Crystal record: MgSnPBi (I212121)

MgSnPBi was built from MgSnPAs (I212121) by replacing As by Bi.

HSE06: hybrid DFT (VASP), gave the structure
r2SCAN: meta-GGA DFT (VASP), relaxed for itself
PET-OMat-S: machine-learned potential, relaxed for itself

Computing times, on virtual CPUs of a shared Intel Xeon server
Method | k-points | One run
HSE06 (VASP) | 3×3×3 | 5 min on 12 CPUs
r2SCAN (VASP) | 6×6×6 | 4.6 min on 2 CPUs
TPSS (VASP) | 6×6×6 | 3.9 min on 2 CPUs
mTASK (VASP) | 6×6×6 | 57 min on 1 CPU
r2SCANh (VASP) | 3×3×3 | 2.8 min on 12 CPUs
PET-OMat-S | n/a | under 1 s on 1 CPU
One run is the wall time to compute the 8-atom cell from scratch, at fixed geometry with those k-points, plus any analysis of its bands, orbitals and charges, which differs between methods. Semilocal runs correct the energies, forces and stresses of HSE06 (VASP) for a coarse k-mesh, and a single run's time leaves them out.

Spin-orbit coupling is left out of the properties listed below, though the crystal holds Bi. The formation energy's elemental references include orthorhombic P. The HSE06 k-mesh is coarse, which can put its gap about 0.05 eV off.

The crystal is orthorhombic (I212121). Its primitive cell in JSON:
{"lattice_angstrom": [[-3.0346, 3.1863, 6.2492], [3.0346, -3.1863, 6.2492], [3.0346, 3.1863, -6.2492]], "species": ["Mg", "Mg", "P", "P", "Bi", "Bi", "Sn", "Sn"], "fractional": [[0.8415, 0.0915, 0.75], [0.6585, 0.4085, 0.25], [0.4783, 0.25, 0.7283], [0.0217, 0.75, 0.7717], [0.75, 0.0369, 0.2869], [0.25, 0.4631, 0.2131], [0.3688, 0.6188, 0.75], [0.1312, 0.8812, 0.25]]}

At 0 K, PET-OMat-S finds no imaginary vibration in a supercell of 64 atoms.

Property | HSE06 | r2SCAN | PET-OMat-S
Band gap (eV) | 0.47 | 0.27 | n/a
Formation energy (eV/atom) | −0.168 | −0.186 | −0.114
Volume per atom (Å³) | 30.21 | 30.32 | 31.23
Bulk modulus (GPa) | n/a | n/a | 38
Harmonic-mean electron mass (m_e) | 0.057 | n/a | n/a
Harmonic-mean hole mass (m_e) | 0.12 | n/a | n/a

In HSE06 the valence edge is mainly Bi p. mTASK in the program VASP disagrees on the band gap, giving 1.08 eV. TPSS in the program VASP disagrees on the band gap, giving 0.00 eV.